Relaxed structures: Co8Sb3As

In Co8Sb3As, the spins of the Co atoms were started parallel, alternating in sign from one plane of Co to the next, or absent. The atoms, the lattice and the sizes of the moments relaxed in each state.

Co8Sb3As (P4mm), spins ferromagnetic, unstable to distortion according to a learned potential, relaxed in PBEsol (Quantum ESPRESSO):
{"group": "P4mm", "cell": {"a": 3.704, "c": 11.87}, "sites": [["As", "1b", 0.5, 0.5, 0.855], ["Co", "1a", 0, 0, 0.368], ["Co", "1a", 0, 0, 0.8614], ["Co", "1b", 0.5, 0.5, 0.1285], ["Co", "1b", 0.5, 0.5, 0.6502], ["Co", "2c", 0, 0.5, 0.5031], ["Co", "2c", 0, 0.5, 0.9909], ["Sb", "1a", 0, 0, 0.1518], ["Sb", "1a", 0, 0, 0.6527], ["Sb", "1b", 0.5, 0.5, 0.3445]]}

Co8Sb3As (P4mm), no spin, relaxed in PBEsol (Quantum ESPRESSO) (doubtful):
{"group": "P4mm", "cell": {"a": 3.682, "c": 11.738}, "sites": [["As", "1b", 0.5, 0.5, 0.8599], ["Co", "1a", 0, 0, 0.3642], ["Co", "1a", 0, 0, 0.8552], ["Co", "1b", 0.5, 0.5, 0.1324], ["Co", "1b", 0.5, 0.5, 0.6598], ["Co", "2c", 0, 0.5, 0.5022], ["Co", "2c", 0, 0.5, 0.9899], ["Sb", "1a", 0, 0, 0.1488], ["Sb", "1a", 0, 0, 0.6483], ["Sb", "1b", 0.5, 0.5, 0.3472]]}
